Trigonal Sn2Si6C5Ge3 from first principles

The starting structure is that of SiC (P6_3mc), with 1/4 of the Si replaced by Sn and 3/8 of the C replaced by Ge in one ordered arrangement.

Method
We optimised the atoms and lattice with plane-wave rev-vdW-DF2 in VASP, keeping the symmetry.

Computing times, on virtual CPUs of a shared server
Method | k-points | One run
rev-vdW-DF2 (VASP) | 12×12×1 | 4.1 min on 4 CPUs
TPSS (VASP) | 12×12×1 | 15 min on 2 CPUs
One run is the wall time to compute the 16-atom cell from scratch, at fixed geometry with those k-points, plus any analysis of its bands, orbitals and charges, which differs between methods.

A machine-learned potential finds that this structure, once disturbed, distorts and gains at least 7 meV per atom. The density of states is a broadened average over interpolated bands, and can be 20% or more from the value at the Fermi level itself. The formation energy's elemental references include diamond-cubic C. The k-mesh alone can make changes of about 3% in the density of states, so its trend here is hardly resolved.

Structure
The crystal is trigonal (P3m1). Its primitive cell in extended XYZ format, in Å:
16
Lattice="2.8482 0 -1.6444 -2.8482 0 -1.6444 0 26.3429 0" pbc="T T T"
C 0.949 3.027 -1.644
C -0.949 5.522 -1.644
C -0.949 0.534 -1.644
C 0 24.365 0
C -0.949 12.261 -1.644
Si 0.949 4.933 -1.644
Si -0.949 7.423 -1.644
Si -0.949 2.435 -1.644
Si 0 26.282 0
Si 0.949 20.02 -1.644
Si -0.949 23.78 -1.644
Ge 0 8.71 0
Ge 0.949 17.584 -1.644
Ge -0.949 21.383 -1.644
Sn 0 11.435 0
Sn -0.949 14.515 -1.644

Stability
In rev-vdW-DF2 it is unstable against its elements.

Properties
Method | Formation energy (eV/atom) | Volume per atom (Å³) | Density of states within 0.4 eV of E_F (states/eV per atom)
rev-vdW-DF2 | 0.271 | 15.42 | 0.17

It has no band gap in rev-vdW-DF2.